Relaxed structures: MgSnPAs

In MgSnPAs, one As atom in 8 was replaced by S, Ge or Te. All runs used one cell of 32 atoms, in which the atoms and the lattice relaxed.

MgSnPAs (I212121), relaxed in HISS:
{"group": "I2_12_12_1", "cell": {"a": 5.931, "b": 6.0, "c": 11.632}, "sites": [["As", "4a", 0.2479, 0.5, 0.75], ["Mg", "4c", 0, 0.25, 0.6172], ["P", "4b", 0.25, 0.0112, 0], ["Sn", "4c", 0, 0.25, 0.1231]]}

S substituting for As in MgSnPAs (I212121), 1 in 8, relaxed in r2SCAN:
32
Lattice="5.897 -6.0307 -0.0559 5.897 6.0307 0.0559 5.897 0.1093 11.8011" pbc="T T T"
P 7.3 -3.072 -0.013
P 7.421 2.882 0.034
P 4.411 0.024 0.067
Sn 8.921 1.334 1.379
Mg 5.978 4.466 1.43
Mg 5.813 -1.601 1.473
Sn 2.935 1.534 1.472
As 7.298 -0.008 2.942
As 13.195 0.062 2.959
As 4.441 3.043 2.978
S 10.171 3.043 2.978
Sn 8.832 -1.479 4.429
Mg 11.71 1.656 4.427
Mg 5.978 1.62 4.527
Sn 8.921 4.752 4.577
P 10.308 0.03 5.833
P 7.3 -2.904 5.857
P 7.421 3.203 5.922
P 4.5 0.163 6.008
Mg 8.816 -4.384 7.279
Sn 11.799 -1.401 7.316
Mg 8.867 1.582 7.258
Sn 5.911 -1.415 7.385
As 10.282 -2.893 8.831
As 7.462 0.082 8.851
As 13.297 0.082 8.851
As 10.282 3.057 8.871
Sn 11.808 -4.452 10.261
Mg 14.713 -1.483 10.367
Mg 8.867 -1.418 10.444
Sn 11.799 1.565 10.386
P 16.294 0.001 11.694

S substituting for As in MgSnPAs (I212121), 1 in 8, relaxed in PBEsol:
32
Lattice="5.8731 -6.0312 -0.0551 5.8731 6.0312 0.0551 5.8731 0.1082 11.7567" pbc="T T T"
P 7.264 -3.075 -0.01
P 7.399 2.873 0.033
P 4.4 0.027 0.075
Sn 8.886 1.322 1.378
Mg 5.964 4.459 1.414
Mg 5.777 -1.618 1.47
Sn 2.921 1.533 1.469
As 7.251 -0.012 2.928
As 13.124 0.066 2.95
As 4.43 3.043 2.967
S 10.102 3.043 2.967
Sn 8.794 -1.479 4.409
Mg 11.65 1.672 4.408
Mg 5.963 1.627 4.52
Sn 8.886 4.763 4.555
P 7.264 -2.902 5.833
P 10.273 0.027 5.803
P 7.399 3.212 5.901
P 4.491 0.16 5.984
Mg 8.778 -4.383 7.231
Mg 8.837 1.579 7.212
Sn 11.756 -1.397 7.292
Sn 5.888 -1.418 7.368
As 10.228 -2.891 8.792
As 7.449 0.081 8.818
As 13.262 0.081 8.818
As 10.228 3.053 8.843
Sn 11.761 -4.451 10.212
Mg 14.651 -1.486 10.349
Sn 11.756 1.56 10.343
Mg 8.837 -1.417 10.423
P 16.237 0.002 11.651

Ge substituting for As in MgSnPAs (I212121), 1 in 8, spin-polarized, relaxed in r2SCAN:
32
Lattice="5.9892 -6.0078 -0.0321 5.9892 6.0078 0.0321 5.9892 0.063 11.738" pbc="T T T"
P 4.489 -0.006 0.036
Mg 6.144 -1.491 1.325
Sn 8.987 1.547 1.436
Mg 5.967 4.518 1.384
Sn 3.011 1.484 1.468
Ge 4.55 -2.988 2.918
As 7.455 0.042 2.943
As 4.512 3.02 2.951
As 7.455 5.997 2.959
Sn 9 -1.452 4.401
Mg 5.967 1.522 4.517
Mg 12.133 1.523 4.544
Sn 8.987 4.493 4.465
P 10.478 0.038 5.833
P 7.527 -2.877 5.891
P 4.454 -0.008 5.89
P 7.429 3.102 5.901
Mg 8.951 1.549 7.234
Mg 8.997 -4.455 7.262
Sn 5.974 -1.451 7.312
Sn 11.949 -1.436 7.308
As 10.435 -2.931 8.812
As 7.499 0.047 8.803
As 13.479 0.047 8.803
As 10.435 3.025 8.795
Sn 11.963 -4.462 10.263
Mg 14.986 -1.459 10.313
Sn 11.949 1.531 10.299
Mg 8.951 -1.455 10.373
P 13.516 -3.036 11.683
P 16.432 0.103 11.716
P 13.419 3 11.738

Ge substituting for As in MgSnPAs (I212121), 1 in 8, spin-polarized, relaxed in PBEsol (doubtful):
32
Lattice="5.9201 -5.9928 -0.0199 5.9201 5.9928 0.0199 5.9201 0.0387 11.8089" pbc="T T T"
P 4.426 0.027 0.012
Mg 6.039 -1.463 1.287
Sn 8.917 1.569 1.44
Mg 5.894 4.508 1.373
Sn 2.965 1.485 1.483
Ge 4.585 -2.987 2.942
As 7.362 0.048 2.95
As 13.282 -0.028 2.955
As 4.477 3.006 2.962
Sn 8.886 -1.465 4.421
Sn 8.917 4.443 4.484
Mg 5.894 1.504 4.551
Mg 11.959 1.483 4.617
P 7.437 -2.887 5.931
P 4.406 -0.024 5.928
P 10.347 -0.008 5.892
P 7.34 3.086 5.926
Mg 8.889 -4.461 7.304
Mg 8.842 1.53 7.253
Sn 5.912 -1.458 7.363
Sn 11.801 -1.465 7.375
As 10.295 3.012 8.826
As 10.295 -2.954 8.888
As 7.44 0.029 8.857
As 13.332 0.029 8.857
Sn 11.832 -4.477 10.33
Sn 11.801 1.523 10.339
Mg 14.809 -1.474 10.39
Mg 8.842 -1.472 10.461
P 13.357 -3.048 11.763
P 16.246 0.082 11.785
P 13.26 2.965 11.807

Ge substituting for As in MgSnPAs (I212121), 1 in 8, spin-polarized, relaxed in HSE06:
32
Lattice="5.9869 -6.0064 -0.0332 5.9869 6.0064 0.0332 5.9869 0.0651 11.7341" pbc="T T T"
P 4.491 -0.001 0.037
Mg 6.152 -1.492 1.319
Sn 8.975 1.542 1.431
Mg 5.964 4.517 1.38
Sn 3.012 1.483 1.467
Ge 4.536 -2.987 2.917
As 7.456 0.04 2.943
As 4.506 3.02 2.95
As 7.456 5.999 2.957
Sn 8.999 -1.45 4.4
Mg 5.964 1.522 4.52
Mg 12.139 1.525 4.548
Sn 8.975 4.497 4.469
P 10.478 0.034 5.83
P 7.526 -2.866 5.891
P 4.451 -0.014 5.889
P 7.425 3.108 5.902
Mg 8.948 1.548 7.228
Mg 8.994 -4.452 7.257
Sn 5.971 -1.45 7.308
Sn 11.944 -1.434 7.304
As 10.435 -2.927 8.809
As 7.49 0.049 8.801
As 13.469 0.049 8.801
As 10.435 3.025 8.792
Sn 11.958 -4.459 10.26
Mg 14.981 -1.457 10.311
Sn 11.944 1.532 10.297
Mg 8.948 -1.451 10.373
P 13.513 -3.042 11.677
P 16.425 0.112 11.712
P 13.412 2.997 11.732

Ge substituting for As in MgSnPAs (I212121), 1 in 8, spin-polarized, relaxed in HISS:
32
Lattice="5.9675 -5.9805 -0.0326 5.9675 5.9805 0.0326 5.9675 0.0641 11.6591" pbc="T T T"
P 4.48 0.008 0.038
Mg 6.128 -1.493 1.323
Sn 8.94 1.529 1.417
Mg 5.946 4.498 1.378
Sn 3.004 1.477 1.453
Ge 4.491 -2.974 2.898
As 7.446 0.035 2.925
As 4.477 3.006 2.931
As 7.446 5.977 2.937
Sn 8.972 -1.445 4.377
Sn 8.94 4.483 4.445
Mg 5.946 1.514 4.485
Mg 12.095 1.525 4.506
P 10.447 0.024 5.792
P 7.501 -2.848 5.853
P 4.438 -0.024 5.852
P 7.402 3.101 5.866
Mg 8.966 -4.434 7.215
Mg 8.921 1.54 7.188
Sn 5.953 -1.446 7.259
Sn 11.907 -1.428 7.255
As 7.45 0.048 8.744
As 13.412 0.048 8.744
As 10.417 3.011 8.737
As 10.417 -2.915 8.752
Sn 11.921 -4.438 10.197
Mg 14.933 -1.45 10.241
Sn 11.907 1.524 10.233
Mg 8.921 -1.443 10.3
P 13.469 -3.037 11.603
P 16.374 0.12 11.637
P 13.37 2.976 11.655

Te substituting for As in MgSnPAs (I212121), 1 in 8, relaxed in r2SCAN:
32
Lattice="5.9408 -6.0761 -0.07 5.9408 6.0761 0.07 5.9408 0.1366 11.8827" pbc="T T T"
P 4.425 0.063 0.023
Mg 6.018 -1.482 1.286
Sn 8.901 1.262 1.262
Sn 2.974 1.552 1.496
Mg 6.02 4.493 1.46
As 7.352 -0.008 2.964
As 13.293 0.076 2.978
As 4.476 3.072 3.006
Te 10.271 3.072 3.006
Sn 8.915 -1.484 4.446
Mg 6.02 1.651 4.552
Mg 11.959 1.55 4.655
Sn 8.901 4.883 4.749
P 7.421 -2.884 5.946
P 10.366 0.005 5.919
P 7.405 3.249 6.014
P 4.539 0.235 6.087
Mg 8.9 1.606 7.286
Mg 8.905 -4.386 7.395
Sn 5.968 -1.384 7.416
Sn 11.835 -1.428 7.422
As 10.348 3.109 8.847
As 7.512 0.102 8.912
As 13.349 0.102 8.912
As 10.348 -2.904 8.977
Sn 11.909 -4.488 10.338
Mg 14.846 -1.485 10.359
Sn 11.835 1.633 10.402
Mg 8.9 -1.401 10.538
P 16.421 -0.03 11.738
P 13.362 -2.987 11.808
P 13.346 3.032 11.88

Te substituting for As in MgSnPAs (I212121), 1 in 8, relaxed in PBEsol:
32
Lattice="5.916 -6.076 -0.0725 5.916 6.076 0.0725 5.916 0.142 11.8327" pbc="T T T"
P 4.409 0.064 0.029
Mg 5.993 -1.495 1.268
Sn 8.861 1.249 1.263
Mg 6.007 4.486 1.447
Sn 2.963 1.552 1.494
As 7.303 -0.014 2.953
As 13.219 0.085 2.964
As 4.466 3.074 2.994
Te 10.214 3.074 2.994
Sn 8.879 -1.481 4.422
Mg 6.007 1.661 4.542
Mg 11.909 1.566 4.648
Sn 8.861 4.898 4.726
P 7.392 -2.875 5.923
P 10.325 0.007 5.887
P 7.378 3.264 5.99
P 4.528 0.237 6.057
Mg 8.863 1.608 7.233
Mg 8.868 -4.384 7.348
Sn 5.945 -1.381 7.392
Sn 11.783 -1.422 7.394
As 10.29 3.112 8.809
As 10.29 -2.899 8.94
As 7.497 0.106 8.875
As 13.301 0.106 8.875
Sn 11.861 -4.482 10.285
Mg 14.784 -1.479 10.328
Sn 11.783 1.635 10.355
Mg 8.863 -1.395 10.516
P 16.36 -0.024 11.692
P 13.308 -2.988 11.754
P 13.294 3.025 11.832

Te substituting for As in MgSnPAs (I212121), 1 in 8, relaxed in HSE06:
32
Lattice="5.9277 -6.0728 -0.073 5.9277 6.0728 0.073 5.9277 0.1425 11.8795" pbc="T T T"
P 4.415 0.068 0.027
Mg 6.001 -1.489 1.284
Sn 8.89 1.256 1.26
Sn 2.966 1.55 1.496
Mg 6.012 4.487 1.458
As 7.34 -0.008 2.958
As 13.268 0.079 2.982
As 4.46 3.072 3.006
Te 10.23 3.072 3.006
Sn 8.894 -1.479 4.444
Mg 6.012 1.657 4.554
Mg 11.928 1.56 4.655
Sn 8.89 4.888 4.752
P 7.401 -2.869 5.943
P 10.343 0.003 5.913
P 7.391 3.266 6.013
P 4.532 0.239 6.088
Mg 8.881 1.611 7.276
Mg 8.883 -4.377 7.388
Sn 5.955 -1.376 7.415
Sn 11.808 -1.421 7.416
As 10.329 3.111 8.846
As 7.495 0.107 8.91
As 13.313 0.107 8.91
As 10.329 -2.897 8.973
Sn 11.882 -4.483 10.331
Mg 14.81 -1.482 10.358
Sn 11.808 1.635 10.403
Mg 8.881 -1.398 10.544
P 16.387 -0.025 11.731
P 13.329 -2.99 11.803
P 13.319 3.021 11.879
